Tetragonal CrPt6Au from first principles

The starting structure is a calculated one from the Alexandria database (agm005755164).

Method
We optimised the atoms and lattice with plane-wave r2SCAN in VASP, keeping the symmetry. For comparison we relaxed it with PBEsol (VASP).

Computing times, on virtual CPUs of a shared Intel Xeon server
Method | k-points | One run
r2SCAN (VASP) | 10×10×5 | not given
r2SCAN (GPAW) | 10×10×5 | 8.7 min on 8 CPUs
PBEsol (VASP) | 10×10×5 | not given
mBEEF (VASP) | 10×10×5 | not given
One run is the wall time to compute the 8-atom cell from scratch, at fixed geometry with those k-points, plus any analysis of its bands, orbitals and charges, which differs between methods.

r2SCAN tends to overstate a metal's moments. The density of states is a broadened average over interpolated bands, and can be 20% or more from the value at the Fermi level itself. The spins were started parallel.

Structure
data_CrPt6Au
_symmetry_space_group_name_H-M 'P4/mmm'
_symmetry_Int_Tables_number 123
_cell_length_a 3.932
_cell_length_b 3.932
_cell_length_c 7.926
_cell_angle_alpha 90
_cell_angle_beta 90
_cell_angle_gamma 90
loop_
_atom_site_label
_atom_site_fract_x
_atom_site_fract_y
_atom_site_fract_z
Cr1 0 0 0
Pt1 0.5 0.5 0
Pt2 0.5 0.5 0.5
Pt3 0 0.5 0.2384
Au1 0 0 0.5

Properties
Formation energy (eV/atom): r2SCAN gives −0.153, PBEsol gives −0.110
Spin moment per atom (μB): r2SCAN gives 0.35, PBEsol gives 0.26
Volume per atom (Å³): r2SCAN gives 15.32, PBEsol gives 14.87
Density of states within 0.4 eV of E_F (states/eV per atom): r2SCAN gives 1.07, PBEsol gives 1.10

It has no band gap in r2SCAN, and the states at the Fermi level are mainly Pt d.

Stability
In r2SCAN an antiparallel order lies 68 meV per Cr atom lower.